Ba2Sr4N3H3 (C2/m)

Ba2Sr4N3H3 was modelled from Ba2NH (P-3m1) by replacing 66.7% of the Ba by Sr in an ordered pattern.

Method
HSE06: hybrid DFT (our DFT code), gave the structure
r2SCAN: meta-GGA DFT (our DFT code), relaxed for itself
PET-OMAD-S: machine-learned potential, relaxed for itself

Computing times, on virtual CPUs of a shared AMD EPYC server
Method | k-points | One run
HSE06 (our DFT code) | 4×4×4 | 1.7 min on 2 CPUs
r2SCAN (our DFT code) | 5×5×4 | 76 s on 1 CPU
TPSS (VASP) | 5×5×4 | not given
TM (VASP) | 5×5×4 | not given
RS-DDH (our DFT code) | 3×3×2 | 56 s on 1 CPU
PET-OMAD-S | n/a | under 1 s on 1 CPU
One run is the wall time to compute the 12-atom cell from scratch, at fixed geometry with those k-points, plus any analysis of its bands, orbitals and charges, which differs between methods. One run of RS-DDH (our DFT code) leaves out the run for its permittivity. Semilocal runs correct the energies, forces and stresses of HSE06 (our DFT code) for a coarse k-mesh, and a single run's time leaves them out.

Structure
{"space_group": "C2/m (No. 12)", "abc_angstrom": [6.546, 11.384, 6.672], "angles": [90, 91.08, 90], "sites": [["H", "2c", 0, 0, 0.5], ["H", "4h", 0, 0.309, 0.5], ["N", "2a", 0, 0, 0], ["N", "4g", 0, 0.3288, 0], ["Sr", "8j", 0.337, 0.3323, 0.2089], ["Ba", "4i", 0.3351, 0, 0.2246]]}

Stability
At 0 K, PBEsol in our DFT code finds no imaginary vibration at the zone centre. Its HSE06 energy of mixing from Ba2NH and Sr2NH in the P-3m1 structure is +4 meV/atom.

Properties
Band gap (eV): HSE06 gives 2.61, r2SCAN gives 2.04
Formation energy (eV/atom): HSE06 gives −0.548, r2SCAN gives −0.703, PET-OMAD-S gives −0.634
Volume per atom (Å³): HSE06 gives 20.71, r2SCAN gives 20.68, PET-OMAD-S gives 20.11
Bulk modulus (GPa): HSE06 gives 38, r2SCAN gives 38, PET-OMAD-S gives 31
Harmonic-mean electron mass (m_e): r2SCAN gives 0.588
Shear modulus (GPa): HSE06 gives 22, r2SCAN gives 23, PET-OMAD-S gives 19

In HSE06 the gap is direct in this ordered cell.